Relaxed structures: Nb4TiN5

In Nb4TiN5, one Nb atom in 20 (site 1 of 2) was replaced by Ta or W. All runs used one cell of 50 atoms, in which the atoms and the lattice relaxed.

Nb4TiN5 (I4/mmm), relaxed in r2SCAN:
{"group": "I4/mmm", "cell": {"a": 3.08, "c": 22.151}, "sites": [["N", "2a", 0, 0, 0], ["N", "4e", 0, 0, 0.2052], ["N", "4e", 0, 0, 0.4075], ["Nb", "4e", 0, 0, 0.102], ["Nb", "4e", 0, 0, 0.308], ["Ti", "2b", 0, 0, 0.5]]}

Ta substituting for Nb (site 1 of 2) in Nb4TiN5 (I4/mmm), 1 in 20, relaxed in r2SCAN:
{"group": "I4", "cell": {"a": 6.909, "c": 22.052}, "sites": [["N", "2a", 0, 0, 0.2006], ["N", "2a", 0, 0, 0.3996], ["N", "2a", 0, 0, 0.6039], ["N", "2a", 0, 0, 0.8044], ["N", "2a", 0, 0, 0.9935], ["N", "8c", 0.0994, 0.3006, 0.9001], ["N", "8c", 0.102, 0.2987, 0.1058], ["N", "8c", 0.1043, 0.2955, 0.492], ["N", "8c", 0.1066, 0.295, 0.6956], ["N", "8c", 0.1109, 0.2833, 0.3063], ["Nb", "2a", 0, 0, 0.0931], ["Nb", "2a", 0, 0, 0.5018], ["Nb", "2a", 0, 0, 0.7069], ["Nb", "8c", 0.087, 0.3168, 0.7986], ["Nb", "8c", 0.0951, 0.3059, 0.0022], ["Nb", "8c", 0.0957, 0.3104, 0.2073], ["Nb", "8c", 0.0985, 0.3032, 0.5921], ["Ta", "2a", 0, 0, 0.3005], ["Ti", "2a", 0, 0, 0.898], ["Ti", "8c", 0.097, 0.3045, 0.3994]]}

Ta substituting for Nb (site 1 of 2) in Nb4TiN5 (I4/mmm), 1 in 20, relaxed in PBE:
{"group": "I4", "cell": {"a": 6.922, "c": 22.109}, "sites": [["N", "2a", 0, 0, 0.1983], ["N", "2a", 0, 0, 0.3996], ["N", "2a", 0, 0, 0.604], ["N", "2a", 0, 0, 0.8055], ["N", "2a", 0, 0, 0.9937], ["N", "8c", 0.0999, 0.3002, 0.8999], ["N", "8c", 0.1006, 0.2995, 0.1049], ["N", "8c", 0.1019, 0.2979, 0.4932], ["N", "8c", 0.1029, 0.2982, 0.695], ["N", "8c", 0.1052, 0.2904, 0.3067], ["Nb", "2a", 0, 0, 0.0931], ["Nb", "2a", 0, 0, 0.501], ["Nb", "2a", 0, 0, 0.7071], ["Nb", "8c", 0.0919, 0.308, 0.7986], ["Nb", "8c", 0.0975, 0.3023, 0.0012], ["Nb", "8c", 0.0986, 0.3049, 0.2072], ["Nb", "8c", 0.099, 0.3009, 0.5924], ["Ta", "2a", 0, 0, 0.3001], ["Ti", "2a", 0, 0, 0.899], ["Ti", "8c", 0.0994, 0.3027, 0.4004]]}

W substituting for Nb (site 1 of 2) in Nb4TiN5 (I4/mmm), 1 in 20, relaxed in r2SCAN:
{"group": "I4", "cell": {"a": 6.879, "c": 22.153}, "sites": [["N", "2a", 0, 0, 0.1929], ["N", "2a", 0, 0, 0.3971], ["N", "2a", 0, 0, 0.6052], ["N", "2a", 0, 0, 0.8085], ["N", "2a", 0, 0, 0.992], ["N", "8c", 0.096, 0.2979, 0.3079], ["N", "8c", 0.0973, 0.3016, 0.695], ["N", "8c", 0.0994, 0.3001, 0.4927], ["N", "8c", 0.0998, 0.2998, 0.1053], ["N", "8c", 0.1002, 0.3005, 0.9001], ["Nb", "2a", 0, 0, 0.0909], ["Nb", "2a", 0, 0, 0.502], ["Nb", "2a", 0, 0, 0.7086], ["Nb", "8c", 0.0995, 0.2998, 0.5921], ["Nb", "8c", 0.1004, 0.2994, 0.002], ["Nb", "8c", 0.1015, 0.2957, 0.2081], ["Nb", "8c", 0.1041, 0.2973, 0.798], ["Ti", "2a", 0, 0, 0.9003], ["Ti", "8c", 0.105, 0.3019, 0.4005], ["W", "2a", 0, 0, 0.295]]}

W substituting for Nb (site 1 of 2) in Nb4TiN5 (I4/mmm), 1 in 20, relaxed in PBE:
{"group": "I4", "cell": {"a": 6.909, "c": 22.143}, "sites": [["N", "2a", 0, 0, 0.1935], ["N", "2a", 0, 0, 0.397], ["N", "2a", 0, 0, 0.6044], ["N", "2a", 0, 0, 0.8069], ["N", "2a", 0, 0, 0.9926], ["N", "8c", 0.0977, 0.2959, 0.3073], ["N", "8c", 0.0981, 0.301, 0.6955], ["N", "8c", 0.0996, 0.2997, 0.4936], ["N", "8c", 0.0998, 0.3, 0.1048], ["N", "8c", 0.1, 0.3006, 0.9002], ["Nb", "2a", 0, 0, 0.0915], ["Nb", "2a", 0, 0, 0.5011], ["Nb", "2a", 0, 0, 0.7082], ["Nb", "8c", 0.0997, 0.2998, 0.5926], ["Nb", "8c", 0.0998, 0.2995, 0.0011], ["Nb", "8c", 0.1005, 0.2968, 0.2077], ["Nb", "8c", 0.102, 0.2992, 0.799], ["Ti", "2a", 0, 0, 0.8997], ["Ti", "8c", 0.1046, 0.3017, 0.4006], ["W", "2a", 0, 0, 0.2953]]}
